Crystal record: Zr6CuSb2 (P-62m)

The starting structure is a calculated one from the Alexandria database (agm002147176).

The geometry is from r2SCAN (our DFT code, 500 eV cutoff) under symmetry constraints. Single-point runs followed with the hybrid HSE06 (our DFT code). Values from PBEsol (our DFT code) and the machine-learned potential PET-MAD-S 1.6 follow a separate relaxation.

Computing times, on virtual CPUs of a shared AMD EPYC server
Method | k-points | One run
r2SCAN (our DFT code) | 5×5×8 | 77 s on 1 CPU
r2SCAN (VASP) | 5×5×8 | not given
PBEsol (our DFT code) | 5×5×8 | 47 s on 1 CPU
r2SCAN+SOC (our DFT code) | 5×5×8 | 2.3 min on 2 CPUs
HSE06 (our DFT code) | 5×5×8 | 3.1 min on 6 CPUs
PET-MAD-S 1.6 | n/a | under 1 s on 1 CPU
PBEsol+DMFT (w2dynamics) | 10×6×6 | not given
One run is the wall time to compute the 9-atom cell from scratch, at fixed geometry with those k-points, plus any analysis of its bands, orbitals and charges, which differs between methods. DMFT's k-points and times are for primitive cells, which can have fewer atoms, and one run covers its bands and all the iterations of its loop.

HSE06 tends to make a metal's bands too wide and its moments too large, so a GGA is often nearer to measurement. The density of states is a broadened average over interpolated bands, and can be 20% or more from the value at the Fermi level itself.

data_Zr6CuSb2
_symmetry_space_group_name_H-M 'P-62m'
_symmetry_Int_Tables_number 189
_cell_length_a 7.73
_cell_length_b 7.73
_cell_length_c 3.764
_cell_angle_alpha 90
_cell_angle_beta 90
_cell_angle_gamma 120
loop_
_atom_site_label
_atom_site_fract_x
_atom_site_fract_y
_atom_site_fract_z
Cu1 0 0 0
Zr1 0 0.5966 0
Zr2 0 0.2423 0.5
Sb1 0.3333 0.6667 0.5

Property | Method and value
Formation energy (eV/atom) | r2SCAN gives −0.588, PBEsol gives −0.553, PET-MAD-S 1.6 gives −0.594
Volume per atom (Å³) | r2SCAN gives 21.64, PBEsol gives 20.95, PET-MAD-S 1.6 gives 21.75
Bulk modulus (GPa) | PBEsol gives 123, PET-MAD-S 1.6 gives 106
Density of states at E_F (states/eV per atom) | r2SCAN gives 0.75, HSE06 gives 0.61, PBEsol gives 0.86
Shear modulus (GPa) | PBEsol gives 65, PET-MAD-S 1.6 gives 52
Debye temperature from elasticity (K) | PBEsol gives 355, PET-MAD-S 1.6 gives 320

It has no band gap in r2SCAN, and the states at the Fermi level are mainly Zr d. It has none in HSE06 either. Dynamical mean-field theory (PBEsol+DMFT in w2dynamics; U = 9.4 eV and J = 0.98 eV on Cu d; a static U of 2 eV on Sb p) describes the paramagnet at 600 K. Such results depend on U and J, and some true Mott insulators stay metals. The paramagnet is a Fermi liquid. It has a mass enhancement of 1.0 and no large unscreened d moment.

At 0 K, PBEsol finds no imaginary vibration at the zone centre.